Relaxed structures: V3Si

In V3Si, every V atom was replaced by Fe, Nb, Mo or Ta. Each began in the structure of V3Si, and the atoms and the lattice relaxed within its symmetry.

Fe3Si (Pm-3n), held on the lattice of V3Si, spin-polarized, relaxed in PBEsol:
{"group": "Pm-3n", "cell": {"a": 4.649}, "sites": [["Fe", "6c", 0, 0.5, 0.25], ["Si", "2a", 0, 0, 0]]}
